Relaxed structures: Rb2AgRhF6

In Rb2AgRhF6, every Ag atom was replaced by Li, Cu, Cs or Au. Each began in the structure of Rb2AgRhF6, and the atoms and the lattice relaxed within its symmetry.

Rb2AgRhF6 (Fm-3m), relaxed in HSE06 (VASP):
{"group": "Fm-3m", "cell": {"a": 8.777}, "sites": [["Ag", "4a", 0, 0, 0], ["F", "24e", 0, 0, 0.2741], ["Rb", "8c", 0.25, 0.25, 0.25], ["Rh", "4b", 0, 0, 0.5]]}

Rb2AgRhF6 (Fm-3m), relaxed in PBEsol (VASP):
{"group": "Fm-3m", "cell": {"a": 8.626}, "sites": [["Ag", "4a", 0, 0, 0], ["F", "24e", 0, 0, 0.2689], ["Rb", "8c", 0.25, 0.25, 0.25], ["Rh", "4b", 0, 0, 0.5]]}

Rb2LiRhF6 (Fm-3m), relaxed in HSE06 (VASP):
{"group": "Fm-3m", "cell": {"a": 8.284}, "sites": [["F", "24e", 0, 0, 0.2597], ["Li", "4a", 0, 0, 0], ["Rb", "8c", 0.25, 0.25, 0.25], ["Rh", "4b", 0, 0, 0.5]]}

Rb2LiRhF6 (Fm-3m), relaxed in PBEsol (VASP):
{"group": "Fm-3m", "cell": {"a": 8.193}, "sites": [["F", "24e", 0, 0, 0.257], ["Li", "4a", 0, 0, 0], ["Rb", "8c", 0.25, 0.25, 0.25], ["Rh", "4b", 0, 0, 0.5]]}

Rb2LiRhF6 (Fm-3m), relaxed in r2SCAN (VASP):
{"group": "Fm-3m", "cell": {"a": 8.202}, "sites": [["F", "24e", 0, 0, 0.256], ["Li", "4a", 0, 0, 0], ["Rb", "8c", 0.25, 0.25, 0.25], ["Rh", "4b", 0, 0, 0.5]]}

Rb2CuRhF6 (Fm-3m), relaxed in PBEsol (VASP):
{"group": "Fm-3m", "cell": {"a": 8.274}, "sites": [["Cu", "4a", 0, 0, 0], ["F", "24e", 0, 0, 0.2534], ["Rb", "8c", 0.25, 0.25, 0.25], ["Rh", "4b", 0, 0, 0.5]]}

Rb2CuRhF6 (Fm-3m), relaxed in r2SCAN (VASP):
{"group": "Fm-3m", "cell": {"a": 8.313}, "sites": [["Cu", "4a", 0, 0, 0], ["F", "24e", 0, 0, 0.2535], ["Rb", "8c", 0.25, 0.25, 0.25], ["Rh", "4b", 0, 0, 0.5]]}

Rb2CsRhF6 (Fm-3m), unstable to distortion according to a learned potential, relaxed in HSE06 (VASP):
{"group": "Fm-3m", "cell": {"a": 9.455}, "sites": [["Cs", "4a", 0, 0, 0], ["F", "24e", 0, 0, 0.291], ["Rb", "8c", 0.25, 0.25, 0.25], ["Rh", "4b", 0, 0, 0.5]]}

Rb2CsRhF6 (Fm-3m), unstable to distortion according to a learned potential, relaxed in PBEsol (VASP):
{"group": "Fm-3m", "cell": {"a": 9.345}, "sites": [["Cs", "4a", 0, 0, 0], ["F", "24e", 0, 0, 0.2887], ["Rb", "8c", 0.25, 0.25, 0.25], ["Rh", "4b", 0, 0, 0.5]]}

Rb2CsRhF6 (Fm-3m), unstable to distortion according to a learned potential, relaxed in r2SCAN (VASP):
{"group": "Fm-3m", "cell": {"a": 9.408}, "sites": [["Cs", "4a", 0, 0, 0], ["F", "24e", 0, 0, 0.2893], ["Rb", "8c", 0.25, 0.25, 0.25], ["Rh", "4b", 0, 0, 0.5]]}

Rb2AuRhF6 (Fm-3m), unstable to distortion according to a learned potential, relaxed in HSE06 (VASP):
{"group": "Fm-3m", "cell": {"a": 8.844}, "sites": [["Au", "4a", 0, 0, 0], ["F", "24e", 0, 0, 0.2755], ["Rb", "8c", 0.25, 0.25, 0.25], ["Rh", "4b", 0, 0, 0.5]]}

Rb2AuRhF6 (Fm-3m), unstable to distortion according to a learned potential, relaxed in PBEsol (VASP):
{"group": "Fm-3m", "cell": {"a": 8.687}, "sites": [["Au", "4a", 0, 0, 0], ["F", "24e", 0, 0, 0.2693], ["Rb", "8c", 0.25, 0.25, 0.25], ["Rh", "4b", 0, 0, 0.5]]}

Rb2AuRhF6 (Fm-3m), unstable to distortion according to a learned potential, relaxed in r2SCAN (VASP):
{"group": "Fm-3m", "cell": {"a": 8.745}, "sites": [["Au", "4a", 0, 0, 0], ["F", "24e", 0, 0, 0.2706], ["Rb", "8c", 0.25, 0.25, 0.25], ["Rh", "4b", 0, 0, 0.5]]}

Rb2AuRhF6 (Fm-3m), held on the lattice of Rb2AgRhF6, relaxed in HSE06 (VASP):
{"group": "Fm-3m", "cell": {"a": 8.777}, "sites": [["Au", "4a", 0, 0, 0], ["F", "24e", 0, 0, 0.2744], ["Rb", "8c", 0.25, 0.25, 0.25], ["Rh", "4b", 0, 0, 0.5]]}

Rb2AuRhF6 (Fm-3m), held on the lattice of Rb2AgRhF6, relaxed in PBEsol (VASP):
{"group": "Fm-3m", "cell": {"a": 8.626}, "sites": [["Au", "4a", 0, 0, 0], ["F", "24e", 0, 0, 0.2684], ["Rb", "8c", 0.25, 0.25, 0.25], ["Rh", "4b", 0, 0, 0.5]]}

Rb2AuRhF6 (Fm-3m), held on the lattice of Rb2AgRhF6, relaxed in r2SCAN (VASP):
{"group": "Fm-3m", "cell": {"a": 8.675}, "sites": [["Au", "4a", 0, 0, 0], ["F", "24e", 0, 0, 0.2695], ["Rb", "8c", 0.25, 0.25, 0.25], ["Rh", "4b", 0, 0, 0.5]]}
